Relaxed structures: CrIr3

In CrIr3, a fraction x of the Ir atoms was replaced by Co. Every composition used one cell of 8 atoms with 6 of these sites, and the atoms and the lattice relaxed.

CrIr3 (Pm-3m), spin-polarized, relaxed in r2SCAN+rVV10:
{"group": "Pm-3m", "cell": {"a": 3.795}, "sites": [["Cr", "1a", 0, 0, 0], ["Ir", "3c", 0, 0.5, 0.5]]}

CrCoIr2 (P4/mmm), spin-polarized, relaxed in r2SCAN (doubtful):
{"group": "P4/mmm", "cell": {"a": 3.811, "c": 3.623}, "sites": [["Co", "1c", 0.5, 0.5, 0], ["Cr", "1a", 0, 0, 0], ["Ir", "2e", 0, 0.5, 0.5]]}

CrCoIr2 (P4/mmm), spin-polarized, relaxed in PBEsol:
{"group": "P4/mmm", "cell": {"a": 3.725, "c": 3.587}, "sites": [["Co", "1c", 0.5, 0.5, 0], ["Cr", "1a", 0, 0, 0], ["Ir", "2e", 0, 0.5, 0.5]]}

Cr2Co3Ir3 (Fmmm), spin-polarized, relaxed in r2SCAN+rVV10 (doubtful):
{"group": "Fmmm", "cell": {"a": 7.208, "b": 7.45, "c": 7.51}, "sites": [["Co", "4b", 0, 0, 0.5], ["Co", "8e", 0.25, 0.25, 0], ["Cr", "8d", 0.25, 0, 0.25], ["Ir", "4a", 0, 0, 0], ["Ir", "8c", 0, 0.25, 0.25]]}

Cr2Co5Ir (I4/mmm), spin-polarized, relaxed in PBEsol (doubtful):
{"group": "I4/mmm", "cell": {"a": 4.976, "c": 7.056}, "sites": [["Co", "2a", 0, 0, 0], ["Co", "8f", 0.25, 0.25, 0.25], ["Cr", "4c", 0, 0.5, 0], ["Ir", "2b", 0, 0, 0.5]]}

CrCo3 (Pm-3m), spin-polarized, relaxed in r2SCAN:
{"group": "Pm-3m", "cell": {"a": 3.515}, "sites": [["Co", "3c", 0, 0.5, 0.5], ["Cr", "1a", 0, 0, 0]]}

CrCo3 (Pm-3m), spin-polarized, relaxed in r2SCAN+rVV10:
{"group": "Pm-3m", "cell": {"a": 3.501}, "sites": [["Co", "3c", 0, 0.5, 0.5], ["Cr", "1a", 0, 0, 0]]}
